Computed properties of Zr2Co3Si4 (Cmce)

The starting structure is a calculated one from the Alexandria database (agm003334296).

Method
The geometry is from r2SCAN (our DFT code, 500 eV cutoff) under symmetry constraints. Single-point runs followed with the hybrid HSE06 (our DFT code). Values from PBEsol (our DFT code) and the machine-learned potential PET-OMat-S follow a separate relaxation.

Computing times, on virtual CPUs of a shared Intel Xeon server
Method | k-points | One run
r2SCAN (our DFT code) | 7×7×5 | 1.8 min on 2 CPUs
r2SCAN (VASP) | 7×7×5 | not given
PBEsol (our DFT code) | 7×7×5 | 2.4 min on 1 CPU
r2SCAN+rVV10 (our DFT code) | 7×7×5 | 80 s on 2 CPUs
HSE06 (our DFT code) | 7×7×5 | 2.1 min on 12 CPUs
HSE12 (our DFT code) | 7×7×5 | 1.8 min on 12 CPUs
PET-OMat-S | n/a | under 1 s on 1 CPU
One run is the wall time to compute the 18-atom cell from scratch, at fixed geometry with those k-points, plus any analysis of its bands, orbitals and charges, which differs between methods.

The properties listed below are for a state with no moment on Co. HSE06 tends to make a metal's bands too wide and its moments too large, so a GGA is often nearer to measurement. The density of states is a broadened average over interpolated bands, and can be 20% or more from the value at the Fermi level itself.

Structure
The crystal is orthorhombic (Cmce). Its primitive cell in extended XYZ format, in Å:
18
Lattice="2.5887 -6.8321 0 2.5887 6.8321 0 0 0 6.762" pbc="T T T"
Si 1.294 -0.856 5.072
Si 3.883 0.856 1.691
Si 1.294 0.856 1.691
Si 3.883 -0.856 5.072
Si 2.589 2.468 3.509
Si 2.589 -2.468 3.253
Si 2.589 4.364 0.128
Si 2.589 -4.364 6.634
Co 2.589 0 3.381
Co 0 0 0
Co 1.294 -3.15 5.072
Co 3.883 3.15 1.691
Co 1.294 3.15 1.691
Co 3.883 -3.15 5.072
Zr 2.589 1.447 6.09
Zr 2.589 -1.447 0.672
Zr 2.589 5.385 2.709
Zr 2.589 -5.385 4.053

Properties
Method | Formation energy (eV/atom) | Volume per atom (Å³) | Density of states within 0.4 eV of E_F (states/eV per atom) | Highest phonon at Γ (cm⁻¹)
r2SCAN | −0.738 | 13.29 | 0.51 | n/a
HSE06 | n/a | n/a | 0.35 | n/a
PBEsol | −0.897 | 13.15 | 0.55 | 438
PET-OMat-S | −0.813 | 13.52 | n/a | 417

It has no band gap in r2SCAN, and the states at the Fermi level are mainly Co d and Zr d. It has none in HSE06 or HSE12 either.

Stability
At 0 K, PBEsol finds it unstable against strain.